Computed properties of NbCo3Te4 (P-43m)

NbCo3Te4 was modelled from NbNi3Se4 (P-43m) by replacing Se by Te, then replacing Ni by Co.

Method
The geometry is from PBEsol (Quantum ESPRESSO, 45 Ry cutoff) under symmetry constraints. Values from the machine-learned potential PET-OMat-S, r2SCAN (VASP) and SG4 (VASP) follow a separate relaxation.

Computing times, on virtual CPUs of a shared Intel Xeon server
Method | k-points | One run
PBEsol (Quantum ESPRESSO) | 6×6×6 | 2.2 min on 2 CPUs
SG4 (VASP) | 6×6×6 | not given
r2SCAN (VASP) | 6×6×6 | not given
PET-OMat-S | n/a | under 1 s on 1 CPU
PBEsol+DMFT (w2dynamics) | 6×6×6 | not given
One run is the wall time to compute the 8-atom cell from scratch, at fixed geometry with those k-points, plus any analysis of its bands, orbitals and charges, which differs between methods. DMFT's k-points and times are for primitive cells, which can have fewer atoms, and one run covers its bands and all the iterations of its loop.

The properties listed below are for a state with no moment on Co. SG4 is a GGA for solids, built on the semiclassical atom's expansion to fourth order. The density of states is a broadened average over interpolated bands, and can be 20% or more from the value at the Fermi level itself.

Structure
The crystal is cubic, P-43m (No. 215), with a = 5.585 Å. Its sites are Co 3c (0, 1/2, 1/2); Te 4e (0.224, 0.224, 0.224); Nb 1b (1/2, 1/2, 1/2).

Properties
Property | PBEsol | PET-OMat-S | r2SCAN | SG4
Formation energy (eV/atom) | 0.020 | −0.047 | −0.006 | n/a
Volume per atom (Å³) | 21.77 | 23.43 | 22.80 | 21.28
Bulk modulus (GPa) | n/a | 36 | n/a | 60
Density of states at E_F (states/eV per atom) | 0.76 | n/a | 0.69 | 0.72
Shear modulus (GPa) | n/a | 9 | n/a | 21
Debye temperature from elasticity (K) | n/a | 137 | n/a | 201
Highest phonon at Γ (cm⁻¹) | n/a | 242 | n/a | 267

It has no band gap in PBEsol, and the states at the Fermi level are mainly Co d. In VASP, PBEsol gives a formation energy of −0.060 eV/atom. Local-orbital PBEsol in the program SIESTA disagrees on the formation energy, giving 0.146 eV/atom. Dynamical mean-field theory (PBEsol+DMFT in w2dynamics; U = 7.3 eV and J = 0.88 eV on Co d; U = 3 eV and J = 0.48 eV on Nb d; a static U of 2 eV on Te p) describes the paramagnet at 600 K. Such results depend on U and J, and some true Mott insulators stay metals. The paramagnet is a semimetal, or has a gap too narrow to survive at this temperature. It has no large unscreened d moment.

Stability
At 0 K, SG4 finds no imaginary vibration at the zone centre.